Relaxed structures: B2NP

In B2NP, every B atom was replaced by Al, Ga or In. Each began in the structure of B2NP, and the atoms and the lattice relaxed within its symmetry.

B2NP (P3m1), relaxed in PBE:
{"group": "P3m1", "cell": {"a": 2.898, "c": 4.873}, "sites": [["B", "1a", 0, 0, 0.9613], ["B", "1c", "2/3", "1/3", 0.5312], ["N", "1a", 0, 0, 0.6328], ["P", "1c", "2/3", "1/3", 0.1247]]}

In2NP (P3m1), relaxed in PBE:
{"group": "P3m1", "cell": {"a": 3.877, "c": 6.448}, "sites": [["In", "1a", 0, 0, 0.9633], ["In", "1c", "2/3", "1/3", 0.5319], ["N", "1a", 0, 0, 0.6236], ["P", "1c", "2/3", "1/3", 0.1312]]}
